Crystal record: TiRu2W2N5 (P3m1)

TiRu2W2N5 was modelled from TiNb2W2N5 (P3m1; itself made from NbN by substitution) by replacing Nb by Ru.

We optimised the atoms and lattice with plane-wave PBEsol in VASP, keeping the symmetry. For comparison we relaxed it with the machine-learned potential PET-OMat-S and LAK (VASP).

Computing times, on virtual CPUs of a shared server
Method | k-points | One run
PBEsol (VASP) | 12×12×2 | 2.6 min on 2 CPUs
LAK (VASP) | 12×12×2 | 4.3 min on 8 CPUs
PET-OMat-S | n/a | under 1 s on 1 CPU
One run is the wall time to compute the 10-atom cell from scratch, at fixed geometry with those k-points, plus any analysis of its bands, orbitals and charges, which differs between methods.

A machine-learned potential finds that this structure, once disturbed, distorts and gains at least 176 meV per atom. The density of states is a broadened average over interpolated bands, and can be 20% or more from the value at the Fermi level itself.

{"space_group": "P3m1 (No. 156)", "abc_angstrom": [2.852, 2.852, 14.246], "angles": [90, 90, 120], "sites": [["N", "1a", 0, 0, 0.9998], ["N", "1a", 0, 0, 0.1849], ["N", "1a", 0, 0, 0.4112], ["N", "1a", 0, 0, 0.5879], ["N", "1a", 0, 0, 0.8016], ["Ti", "1b", 0.3333, 0.6667, 0.9006], ["Ru", "1b", 0.3333, 0.6667, 0.3011], ["Ru", "1b", 0.3333, 0.6667, 0.717], ["W", "1b", 0.3333, 0.6667, 0.0965], ["W", "1b", 0.3333, 0.6667, 0.4994]]}

Formation energy (eV/atom): PBEsol gives −0.298, PET-OMat-S gives −0.206, LAK gives −0.196
Volume per atom (Å³): PBEsol gives 10.03, PET-OMat-S gives 10.42, LAK gives 10.61
Density of states at E_F (states/eV per atom): PBEsol gives 0.68, LAK gives 0.63

It has no band gap in PBEsol, and the states at the Fermi level are mainly Ru d.

At 0 K, PET-OMat-S finds it unstable, with imaginary vibration at the zone centre (down to 176i cm⁻¹).